Relaxed structures: Pb3CdSSe3

One point defect at a time was put into a sheet of Pb3CdSSe3: Se-on-S antisite; Pb-on-Cd antisite. The perfect cell has 32 atoms. Its lattice was held, and the atoms relaxed.

A sheet of Pb3CdSSe3, relaxed in HSE06:
32
Lattice="8.4369 8.405 0 -8.4369 8.405 0 0 0 16.3028" pbc="T T F"
Se -4.218 4.203 6.508
Se 4.218 4.203 6.508
Se -4.218 8.405 6.508
Se 4.218 8.405 6.508
Pb -2.067 2.101 6.773
Pb 2.067 2.101 6.773
Pb -2.067 6.304 6.773
Pb 2.067 6.304 6.773
Pb -2.067 10.506 6.773
Pb 2.067 10.506 6.773
Pb -2.067 14.709 6.773
Pb 2.067 14.709 6.773
S 0 0 7.128
S 0 4.203 7.128
S 0 8.405 7.128
S 0 12.608 7.128
Cd -4.218 4.203 9.202
Cd 4.218 4.203 9.202
Cd -4.218 8.405 9.202
Cd 4.218 8.405 9.202
Se -6.102 6.304 9.597
Se -2.334 6.304 9.597
Se 2.334 6.304 9.597
Se 6.102 6.304 9.597
Se -6.102 10.506 9.597
Se -2.334 10.506 9.597
Se 2.334 10.506 9.597
Se 6.102 10.506 9.597
Pb 0 0 9.746
Pb 0 4.203 9.746
Pb 0 8.405 9.746
Pb 0 12.608 9.746

A sheet of Pb3CdSSe3, relaxed in PBEsol:
32
Lattice="8.3385 8.309 0 -8.3385 8.309 0 0 0 16.3028" pbc="T T F"
Se -4.169 4.154 6.495
Se 4.169 4.154 6.495
Se -4.169 8.309 6.495
Se 4.169 8.309 6.495
Pb -2.04 2.077 6.791
Pb 2.04 2.077 6.791
Pb -2.04 6.232 6.791
Pb 2.04 6.232 6.791
Pb -2.04 10.386 6.791
Pb 2.04 10.386 6.791
Pb -2.04 14.541 6.791
Pb 2.04 14.541 6.791
S 0 0 7.106
S 0 4.154 7.106
S 0 8.309 7.106
S 0 12.463 7.106
Cd -4.169 4.154 9.181
Cd 4.169 4.154 9.181
Cd -4.169 8.309 9.181
Cd 4.169 8.309 9.181
Se -6.024 6.232 9.614
Se -2.315 6.232 9.614
Se 2.315 6.232 9.614
Se 6.024 6.232 9.614
Se -6.024 10.386 9.614
Se -2.315 10.386 9.614
Se 2.315 10.386 9.614
Se 6.024 10.386 9.614
Pb 0 0 9.731
Pb 0 4.154 9.731
Pb 0 8.309 9.731
Pb 0 12.463 9.731

A sheet of Pb3CdSSe3, relaxed in r2SCAN:
32
Lattice="8.4459 8.4001 0 -8.4459 8.4001 0 0 0 16.3028" pbc="T T F"
Se -4.223 4.2 6.506
Se 4.223 4.2 6.506
Se -4.223 8.4 6.506
Se 4.223 8.4 6.506
Pb -2.065 2.1 6.759
Pb 2.065 2.1 6.759
Pb -2.065 6.3 6.759
Pb 2.065 6.3 6.759
Pb -2.065 10.5 6.759
Pb 2.065 10.5 6.759
Pb -2.065 14.7 6.759
Pb 2.065 14.7 6.759
S 0 0 7.146
S 0 4.2 7.146
S 0 8.4 7.146
S 0 12.6 7.146
Cd -4.223 4.2 9.205
Cd 4.223 4.2 9.205
Cd -4.223 8.4 9.205
Cd 4.223 8.4 9.205
Se -6.108 6.3 9.59
Se -2.337 6.3 9.59
Se 2.337 6.3 9.59
Se 6.108 6.3 9.59
Se -6.108 10.5 9.59
Se -2.337 10.5 9.59
Se 2.337 10.5 9.59
Se 6.108 10.5 9.59
Pb 0 0 9.77
Pb 0 4.2 9.77
Pb 0 8.4 9.77
Pb 0 12.6 9.77

A neutral Se-on-S antisite in a sheet of Pb3CdSSe3, 32-atom cell, relaxed in HSE06:
32
Lattice="8.4369 8.405 0 -8.4369 8.405 0 0 0 16.3028" pbc="T T F"
Se -4.218 4.203 6.52
Se 4.218 4.203 6.52
Se -4.213 8.405 6.507
Se 4.213 8.405 6.507
Pb -2.101 2.138 6.768
Pb 2.101 2.138 6.768
Pb -2.063 6.31 6.775
Pb 2.063 6.31 6.775
Pb -2.063 10.5 6.775
Pb 2.063 10.5 6.775
Pb -2.101 14.672 6.768
Pb 2.101 14.672 6.768
Se 0 0 7.037
S 0 4.203 7.122
S 0 8.405 7.134
S 0 12.607 7.122
Cd -4.218 4.203 9.223
Cd 4.218 4.203 9.223
Cd -4.226 8.405 9.2
Cd 4.226 8.405 9.2
Se -6.099 6.302 9.604
Se -2.332 6.306 9.597
Se 2.332 6.306 9.597
Se 6.099 6.302 9.604
Se -6.099 10.508 9.604
Se -2.332 10.504 9.597
Se 2.332 10.504 9.597
Se 6.099 10.508 9.604
Pb 0 4.202 9.74
Pb 0 12.608 9.74
Pb 0 0 9.772
Pb 0 8.405 9.756

A neutral Se-on-S antisite in a sheet of Pb3CdSSe3, 32-atom cell, relaxed in PBEsol:
32
Lattice="8.3385 8.309 0 -8.3385 8.309 0 0 0 16.3028" pbc="T T F"
Se -4.169 4.154 6.502
Se 4.169 4.154 6.502
Se -4.168 8.309 6.496
Se 4.168 8.309 6.496
Pb -2.076 2.115 6.791
Pb 2.076 2.115 6.791
Pb -2.037 6.237 6.79
Pb 2.037 6.237 6.79
Pb -2.037 10.381 6.79
Pb 2.037 10.381 6.79
Pb -2.076 14.503 6.791
Pb 2.076 14.503 6.791
Se 0 0 7.001
S 0 4.156 7.101
S 0 8.309 7.111
S 0 12.462 7.101
Cd -4.169 4.154 9.199
Cd 4.169 4.154 9.199
Cd -4.173 8.309 9.182
Cd 4.173 8.309 9.182
Se -6.02 6.229 9.626
Se -2.313 6.234 9.613
Se 2.313 6.234 9.613
Se 6.02 6.229 9.626
Se -6.02 10.389 9.626
Se -2.313 10.384 9.613
Se 2.313 10.384 9.613
Se 6.02 10.389 9.626
Pb 0 0 9.743
Pb 0 4.152 9.727
Pb 0 8.309 9.74
Pb 0 12.466 9.727

A neutral Se-on-S antisite in a sheet of Pb3CdSSe3, 32-atom cell, relaxed in r2SCAN:
32
Lattice="8.4459 8.4001 0 -8.4459 8.4001 0 0 0 16.3028" pbc="T T F"
Se -4.223 4.2 6.518
Se 4.223 4.2 6.518
Se -4.218 8.4 6.503
Se 4.218 8.4 6.503
Pb -2.1 2.137 6.754
Pb 2.1 2.137 6.754
Pb -2.061 6.306 6.76
Pb 2.061 6.306 6.76
Pb -2.061 10.494 6.76
Pb 2.061 10.494 6.76
Pb -2.1 14.663 6.754
Pb 2.1 14.663 6.754
Se 0 0 7.065
S 0 4.201 7.138
S 0 8.4 7.15
S 0 12.599 7.138
Cd -4.223 4.2 9.225
Cd 4.223 4.2 9.225
Cd -4.227 8.4 9.202
Cd 4.227 8.4 9.202
Se -6.103 6.297 9.597
Se -2.335 6.303 9.589
Se 2.335 6.303 9.589
Se 6.103 6.297 9.597
Se -6.103 10.503 9.597
Se -2.335 10.497 9.589
Se 2.335 10.497 9.589
Se 6.103 10.503 9.597
Pb 0 0 9.803
Pb 0 4.199 9.762
Pb 0 8.4 9.778
Pb 0 12.602 9.762

A neutral Pb-on-Cd antisite in a sheet of Pb3CdSSe3, 32-atom cell, relaxed in HSE06:
32
Lattice="8.4369 8.405 0 -8.4369 8.405 0 0 0 16.3028" pbc="T T F"
Se 4.218 8.405 6.448
Se 4.218 4.213 6.458
Se 4.218 12.597 6.458
Pb -2.063 2.104 6.728
Pb 2.063 6.301 6.728
Pb 2.063 10.509 6.728
Pb -2.063 14.706 6.728
Pb 2.057 2.114 6.768
Pb -2.057 6.291 6.768
Pb -2.057 10.519 6.768
Pb 2.057 14.696 6.768
Se -4.218 8.405 6.957
S 0 4.203 7.107
S 0.003 8.405 7.094
S 8.434 8.405 7.094
S 0 12.608 7.107
Cd 4.218 4.228 9.15
Cd 4.218 8.405 9.144
Cd 4.218 12.582 9.15
Se 2.241 2.247 9.559
Se -2.241 6.158 9.559
Se 2.333 6.328 9.557
Se 6.103 6.328 9.557
Se 2.333 10.482 9.557
Se 6.103 10.482 9.557
Se -2.241 10.652 9.559
Se 2.241 14.563 9.559
Pb 0.066 8.405 9.704
Pb 8.371 8.405 9.704
Pb 0 4.203 9.755
Pb -4.218 8.405 9.76
Pb 0 12.608 9.755

A neutral Pb-on-Cd antisite in a sheet of Pb3CdSSe3, 32-atom cell, relaxed in PBEsol:
32
Lattice="8.3385 8.309 0 -8.3385 8.309 0 0 0 16.3028" pbc="T T F"
Se 4.169 4.163 6.436
Se 4.169 12.455 6.436
Se 4.169 8.309 6.462
Pb -2.034 2.078 6.761
Pb 2.033 2.093 6.754
Pb -2.033 6.216 6.754
Pb 2.034 6.231 6.761
Pb -2.033 10.402 6.754
Pb 2.034 10.387 6.761
Pb -2.034 14.54 6.761
Pb 2.033 14.525 6.754
Se -4.169 8.309 6.966
S 0 4.154 7.113
S 0.007 8.309 7.06
S 8.332 8.309 7.06
S 0 12.463 7.113
Cd 4.169 4.2 9.119
Cd 4.169 8.309 9.149
Cd 4.169 12.418 9.119
Se 2.217 2.221 9.545
Se -2.217 6.088 9.545
Se -2.217 10.53 9.545
Se 2.217 14.397 9.545
Se 2.311 6.251 9.59
Se 6.027 6.251 9.59
Se 2.311 10.367 9.59
Se 6.027 10.367 9.59
Pb 0.023 8.309 9.677
Pb 8.315 8.309 9.677
Pb 0 4.154 9.767
Pb -4.169 8.309 9.768
Pb 0 12.463 9.767

A neutral Pb-on-Cd antisite in a sheet of Pb3CdSSe3, 32-atom cell, relaxed in r2SCAN:
32
Lattice="8.4459 8.4001 0 -8.4459 8.4001 0 0 0 16.3028" pbc="T T F"
Se 4.223 8.4 6.449
Se 4.223 4.212 6.452
Se 4.223 12.588 6.452
Pb -2.06 2.102 6.716
Pb 2.058 2.113 6.747
Pb -2.058 6.287 6.747
Pb 2.06 6.298 6.716
Pb -2.058 10.513 6.747
Pb 2.06 10.502 6.716
Pb -2.06 14.698 6.716
Pb 2.058 14.687 6.747
Se -4.223 8.4 6.979
S -0.001 0 7.11
S 0 4.2 7.125
S 0.001 8.4 7.11
S 0 12.6 7.125
Cd 4.223 4.232 9.15
Cd 4.223 8.4 9.149
Cd 4.223 12.568 9.15
Se 2.245 2.248 9.544
Se -2.245 6.152 9.544
Se -2.245 10.648 9.544
Se 2.245 14.552 9.544
Se 2.336 6.324 9.552
Se 6.11 6.324 9.552
Se 2.336 10.476 9.552
Se 6.11 10.476 9.552
Pb 0.058 8.4 9.726
Pb 8.388 8.4 9.726
Pb 0 4.2 9.781
Pb -4.223 8.4 9.79
Pb 0 12.6 9.781
